Computed properties of HfZrTiTeO5 (P1)

This crystal was built from HfZrTiS6 (R3; itself made from HfS2 by substitution) by replacing 16.7% of the S by Te in an ordered pattern, then replacing S by O.

How was it computed?
r2SCAN+D3(BJ): meta-GGA DFT, gave the structure
HSE06+D3(BJ): hybrid DFT, relaxed for itself
rVV10: plane-wave DFT, relaxed for itself

Computing times, on virtual CPUs of a shared AMD EPYC server
Method | k-points | One run
r2SCAN+D3(BJ) | 6×6×6 | 2.7 min on 2 CPUs
rVV10 | 6×6×6 | 2.2 min on 1 CPU
r2SCAN | 6×6×6 | 2.5 min on 1 CPU
DD-RSH-CAM | 3×3×3 | 1.9 min on 1 CPU
HSE06+D3(BJ) | 6×6×6 | 2.6 min on 4 CPUs
One run is the wall time to compute the 9-atom cell from scratch, at fixed geometry with those k-points, plus any analysis of its bands, orbitals and charges, which differs between methods. One run of DD-RSH-CAM leaves out the run for its permittivity.

The cell's proportions changed by 35% as it relaxed. Spin-orbit coupling is left out of the properties listed below, though the crystal holds Te. HSE06+D3(BJ): In tests on layered crystals, this functional made a layer's own lattice about 1% too small, and put the layers about 3% too close.

Where are the atoms?
The crystal is triclinic (P1). Its primitive cell in extended XYZ format, in Å:
9
Lattice="3.6285 1.7374 6.1787 -1.9296 1.7148 5.291 0.8265 -3.2306 5.6646" pbc="T T T"
Te 2.81 -1.471 9.623
O -0.173 -1.659 6.539
O -0.029 0.224 10.427
O 2.379 0.309 6.877
O 2.766 1.718 10.902
O -0.094 1.588 6.509
Ti 0.761 -0.075 5.781
Zr 1.561 0.256 11.841
Hf -1.809 1.712 5.329

What is known of its stability?
At 0 K, r2SCAN+D3(BJ) finds no imaginary vibration at the zone centre.

What does the calculation predict?
Property | r2SCAN+D3(BJ) | HSE06+D3(BJ) | rVV10
Band gap (eV) | 1.77 | 2.65 | 1.38
Formation energy (eV/atom) | −2.961 | −2.816 | −2.828
Volume per atom (Å³) | 17.07 | 16.44 | 17.64
Harmonic-mean electron mass (m_e) | 2.645 | n/a | n/a
Harmonic-mean hole mass (m_e) | 1.19 | 1.16 | n/a

In r2SCAN+D3(BJ) the gap is nearly direct; the valence edge is mainly Te p and O p; the conduction edge is mainly Ti d.